Relaxed structures: TaNiSi

In TaNiSi, every Ni atom was replaced by Ti or Pt. Each began in the structure of TaNiSi, and the atoms and the lattice relaxed within its symmetry.

TaPtSi (F-43m), held on the lattice of TaNiSi, relaxed in PBEsol (VASP):
{"group": "F-43m", "cell": {"a": 5.611}, "sites": [["Pt", "4a", 0, 0, 0], ["Si", "4d", 0.25, 0.25, 0.75], ["Ta", "4c", 0.25, 0.25, 0.25]]}
